Crystal record: BiAl3O6 (C2)

This crystal was built from BiB3O6 (C2) by replacing B by Al.

How was it computed?
PBEsol: plane-wave DFT (VASP), gave the structure
HSE06@PBE: hybrid DFT (GPAW), at the PBEsol geometry
SevenNet-0: machine-learned potential, relaxed for itself

Computing times, on virtual CPUs of a shared Intel Xeon server
Method | k-points | One run
PBEsol (VASP) | 6×6×4 | not given
MS2 (GPAW) | 6×6×4 | 5.6 min on 6 CPUs
HSE06@PBE (GPAW) | 3×3×2 | 1.7 min on 2 CPUs
SevenNet-0 | n/a | under 1 s on 1 CPU
One run is the wall time to compute the 10-atom cell from scratch, at fixed geometry with those k-points, plus any analysis of its bands, orbitals and charges, which differs between methods.

The cell's proportions changed by 52% as it relaxed. Spin-orbit coupling is left out of the properties listed below, though the crystal holds Bi.

Where are the atoms?
The crystal is monoclinic (C2). Its primitive cell in fractional coordinates:
a, b, c = 5.084, 5.084, 6.912 Å; α, β, γ = 101.39°, 101.39°, 52.49°
Al 0.3331 0.6669 0.5
Al 0.0921 0.3563 0.6561
Al 0.6437 0.9079 0.3439
O 0.3987 0.2819 0.5111
O 0.7181 0.6013 0.4889
O 0.127 0.5451 0.8835
O 0.4549 0.873 0.1165
O 0.0096 0.8483 0.3068
O 0.1517 0.9904 0.6932
Bi 0.9861 0.0139 0

Al has 4 O at 1.71 to 1.82 Å; Bi has 4 O at 2.06 to 2.39 Å.

What does the calculation predict?
Property | Method and value
Band gap (eV) | PBEsol gives 3.50, HSE06@PBE gives 4.88
Formation energy (eV/atom) | PBEsol gives −2.517, SevenNet-0 gives −2.509
Volume per atom (Å³) | PBEsol gives 13.82, SevenNet-0 gives 14.18
Mean static permittivity | PBEsol gives 8.5
Bulk modulus (GPa) | PBEsol gives 71, SevenNet-0 gives 69
Harmonic-mean electron mass (m_e) | PBEsol gives 0.648
Mean electronic permittivity | PBEsol gives 3.38

In PBEsol the gap is indirect; the valence edge is mainly O p.

What is known of its stability?
At 0 K, PBEsol finds no imaginary vibration at the zone centre.